Relaxed structures: Na2NiCuAs2

Superlattices of Na2NiCuAs2 and La2NiCuAs2 were built with (0001) interfaces. Each has n planes of Na and then n of La, and n was varied. Each stands free: its atoms and lattice relaxed, so the two kinds of layer share one in-plane lattice. The two pure crystals are given unstrained, in the same structure.

Na2NiCuAs2 (P-6m2), relaxed in r2SCAN (our DFT code):
{"group": "P-6m2", "cell": {"a": 3.945, "c": 8.859}, "sites": [["As", "1b", 0, 0, 0.5], ["As", "1c", "1/3", "2/3", 0], ["Cu", "1d", "1/3", "2/3", 0.5], ["Na", "2i", "2/3", "1/3", 0.2515], ["Ni", "1a", 0, 0, 0]]}

Na2NiCuAs2 (P-6m2), relaxed in PBEsol (our DFT code):
{"group": "P-6m2", "cell": {"a": 3.934, "c": 8.816}, "sites": [["As", "1b", 0, 0, 0.5], ["As", "1c", "1/3", "2/3", 0], ["Cu", "1d", "1/3", "2/3", 0.5], ["Na", "2i", "2/3", "1/3", 0.2508], ["Ni", "1a", 0, 0, 0]]}

Na2NiCuAs2 (P-6m2), relaxed in AM05 (VASP):
{"group": "P-6m2", "cell": {"a": 3.941, "c": 8.905}, "sites": [["As", "1b", 0, 0, 0.5], ["As", "1c", "1/3", "2/3", 0], ["Cu", "1d", "1/3", "2/3", 0.5], ["Na", "2i", "2/3", "1/3", 0.2507], ["Ni", "1a", 0, 0, 0]]}

Na2NiCuAs2 (P-6m2), relaxed in r2SCAN+rVV10 (our DFT code):
{"group": "P-6m2", "cell": {"a": 3.938, "c": 8.716}, "sites": [["As", "1b", 0, 0, 0.5], ["As", "1c", "1/3", "2/3", 0], ["Cu", "1d", "1/3", "2/3", 0.5], ["Na", "2i", "2/3", "1/3", 0.2513], ["Ni", "1a", 0, 0, 0]]}

Na2NiCuAs2 (P-6m2), relaxed in OFR2 (VASP):
{"group": "P-6m2", "cell": {"a": 3.935, "c": 8.701}, "sites": [["As", "1b", 0, 0, 0.5], ["As", "1c", "1/3", "2/3", 0], ["Cu", "1d", "1/3", "2/3", 0.5], ["Na", "2i", "2/3", "1/3", 0.2521], ["Ni", "1a", 0, 0, 0]]}

Na2NiCuAs2 (P-6m2), relaxed in HSE06 (our DFT code):
{"group": "P-6m2", "cell": {"a": 3.966, "c": 8.788}, "sites": [["As", "1b", 0, 0, 0.5], ["As", "1c", "1/3", "2/3", 0], ["Cu", "1d", "1/3", "2/3", 0.5], ["Na", "2i", "2/3", "1/3", 0.253], ["Ni", "1a", 0, 0, 0]]}

NaLaNiCuAs2 (P3m1), 1 + 1 superlattice, relaxed in PBEsol (our DFT code):
{"group": "P3m1", "cell": {"a": 4.074, "c": 8.277}, "sites": [["As", "1b", "1/3", "2/3", 0.4966], ["As", "1c", "2/3", "1/3", 0.0055], ["Cu", "1c", "2/3", "1/3", 0.5042], ["La", "1a", 0, 0, 0.245], ["Na", "1a", 0, 0, 0.7511], ["Ni", "1b", "1/3", "2/3", 0.9977]]}

NaLaNiCuAs2 (P3m1), 1 + 1 superlattice, relaxed in AM05 (VASP):
{"group": "P3m1", "cell": {"a": 4.078, "c": 8.339}, "sites": [["As", "1b", "1/3", "2/3", 0.4947], ["As", "1c", "2/3", "1/3", 0.0075], ["Cu", "1c", "2/3", "1/3", 0.5018], ["La", "1a", 0, 0, 0.2446], ["Na", "1a", 0, 0, 0.7515], ["Ni", "1b", "1/3", "2/3", 0.9999]]}

NaLaNiCuAs2 (P3m1), 1 + 1 superlattice, relaxed in r2SCAN+rVV10 (our DFT code):
{"group": "P3m1", "cell": {"a": 4.092, "c": 8.25}, "sites": [["As", "1b", "1/3", "2/3", 0.5003], ["As", "1c", "2/3", "1/3", 0.0012], ["Cu", "1c", "2/3", "1/3", 0.5093], ["La", "1a", 0, 0, 0.2452], ["Na", "1a", 0, 0, 0.7506], ["Ni", "1b", "1/3", "2/3", 0.9933]]}

NaLaNiCuAs2 (P3m1), 1 + 1 superlattice, relaxed in OFR2 (VASP):
{"group": "P3m1", "cell": {"a": 4.081, "c": 8.234}, "sites": [["As", "1b", "1/3", "2/3", 0.4982], ["As", "1c", "2/3", "1/3", 0.0031], ["Cu", "1c", "2/3", "1/3", 0.5076], ["La", "1a", 0, 0, 0.2451], ["Na", "1a", 0, 0, 0.7507], ["Ni", "1b", "1/3", "2/3", 0.9953]]}

NaLaNiCuAs2 (P3m1), 1 + 1 superlattice, relaxed in HSE06 (our DFT code):
{"group": "P3m1", "cell": {"a": 4.118, "c": 8.361}, "sites": [["As", "1b", "1/3", "2/3", 0.4933], ["As", "1c", "2/3", "1/3", 0.0079], ["Cu", "1c", "2/3", "1/3", 0.5078], ["La", "1a", 0, 0, 0.2446], ["Na", "1a", 0, 0, 0.7516], ["Ni", "1b", "1/3", "2/3", 0.9948]]}

NaLaNiCuAs2 (P-6m2), 2 + 2 superlattice, relaxed in PBEsol (our DFT code):
{"group": "P-6m2", "cell": {"a": 4.066, "c": 16.601}, "sites": [["As", "1a", 0, 0, 0], ["As", "1b", 0, 0, 0.5], ["As", "2h", "1/3", "2/3", 0.2469], ["Cu", "1c", "1/3", "2/3", 0], ["Cu", "1d", "1/3", "2/3", 0.5], ["La", "2i", "2/3", "1/3", 0.1331], ["Na", "2i", "2/3", "1/3", 0.3779], ["Ni", "2g", 0, 0, 0.254]]}

NaLaNiCuAs2 (P-6m2), 2 + 2 superlattice, relaxed in AM05 (VASP):
{"group": "P-6m2", "cell": {"a": 4.071, "c": 16.709}, "sites": [["As", "1a", 0, 0, 0], ["As", "1b", 0, 0, 0.5], ["As", "2h", "1/3", "2/3", 0.2449], ["Cu", "1c", "1/3", "2/3", 0], ["Cu", "1d", "1/3", "2/3", 0.5], ["La", "2i", "2/3", "1/3", 0.1321], ["Na", "2i", "2/3", "1/3", 0.3772], ["Ni", "2g", 0, 0, 0.2519]]}

NaLaNiCuAs2 (P-6m2), 2 + 2 superlattice, relaxed in r2SCAN+rVV10 (our DFT code):
{"group": "P-6m2", "cell": {"a": 4.085, "c": 16.538}, "sites": [["As", "1a", 0, 0, 0], ["As", "1b", 0, 0, 0.5], ["As", "2h", "1/3", "2/3", 0.2509], ["Cu", "1c", "1/3", "2/3", 0], ["Cu", "1d", "1/3", "2/3", 0.5], ["La", "2i", "2/3", "1/3", 0.1356], ["Na", "2i", "2/3", "1/3", 0.3802], ["Ni", "2g", 0, 0, 0.2583]]}

NaLaNiCuAs2 (P-6m2), 2 + 2 superlattice, relaxed in OFR2 (VASP):
{"group": "P-6m2", "cell": {"a": 4.073, "c": 16.518}, "sites": [["As", "1a", 0, 0, 0], ["As", "1b", 0, 0, 0.5], ["As", "2h", "1/3", "2/3", 0.2491], ["Cu", "1c", "1/3", "2/3", 0], ["Cu", "1d", "1/3", "2/3", 0.5], ["La", "2i", "2/3", "1/3", 0.1345], ["Na", "2i", "2/3", "1/3", 0.3794], ["Ni", "2g", 0, 0, 0.2563]]}

NaLaNiCuAs2 (P-6m2), 2 + 2 superlattice, relaxed in HSE06 (our DFT code):
{"group": "P-6m2", "cell": {"a": 4.114, "c": 16.718}, "sites": [["As", "1a", 0, 0, 0], ["As", "1b", 0, 0, 0.5], ["As", "2h", "1/3", "2/3", 0.2459], ["Cu", "1c", "1/3", "2/3", 0], ["Cu", "1d", "1/3", "2/3", 0.5], ["La", "2i", "2/3", "1/3", 0.1346], ["Na", "2i", "2/3", "1/3", 0.3791], ["Ni", "2g", 0, 0, 0.2545]]}

La2NiCuAs2 (P-6m2), relaxed in PBEsol (our DFT code):
{"group": "P-6m2", "cell": {"a": 4.118, "c": 8.328}, "sites": [["As", "1b", 0, 0, 0.5], ["As", "1c", "1/3", "2/3", 0], ["Cu", "1d", "1/3", "2/3", 0.5], ["La", "2i", "2/3", "1/3", 0.2394], ["Ni", "1a", 0, 0, 0]]}

La2NiCuAs2 (P-6m2), relaxed in AM05 (VASP):
{"group": "P-6m2", "cell": {"a": 4.122, "c": 8.315}, "sites": [["As", "1b", 0, 0, 0.5], ["As", "1c", "1/3", "2/3", 0], ["Cu", "1d", "1/3", "2/3", 0.5], ["La", "2i", "2/3", "1/3", 0.2392], ["Ni", "1a", 0, 0, 0]]}

La2NiCuAs2 (P-6m2), relaxed in r2SCAN+rVV10 (our DFT code):
{"group": "P-6m2", "cell": {"a": 4.136, "c": 8.439}, "sites": [["As", "1b", 0, 0, 0.5], ["As", "1c", "1/3", "2/3", 0], ["Cu", "1d", "1/3", "2/3", 0.5], ["La", "2i", "2/3", "1/3", 0.2388], ["Ni", "1a", 0, 0, 0]]}

La2NiCuAs2 (P-6m2), relaxed in TM (VASP):
{"group": "P-6m2", "cell": {"a": 4.135, "c": 8.316}, "sites": [["As", "1b", 0, 0, 0.5], ["As", "1c", "1/3", "2/3", 0], ["Cu", "1d", "1/3", "2/3", 0.5], ["La", "2i", "2/3", "1/3", 0.2397], ["Ni", "1a", 0, 0, 0]]}

La2NiCuAs2 (P-6m2), relaxed in OFR2 (VASP):
{"group": "P-6m2", "cell": {"a": 4.125, "c": 8.377}, "sites": [["As", "1b", 0, 0, 0.5], ["As", "1c", "1/3", "2/3", 0], ["Cu", "1d", "1/3", "2/3", 0.5], ["La", "2i", "2/3", "1/3", 0.239], ["Ni", "1a", 0, 0, 0]]}

La2NiCuAs2 (P-6m2), relaxed in HSE06 (our DFT code):
{"group": "P-6m2", "cell": {"a": 4.165, "c": 8.403}, "sites": [["As", "1b", 0, 0, 0.5], ["As", "1c", "1/3", "2/3", 0], ["Cu", "1d", "1/3", "2/3", 0.5], ["La", "2i", "2/3", "1/3", 0.2373], ["Ni", "1a", 0, 0, 0]]}
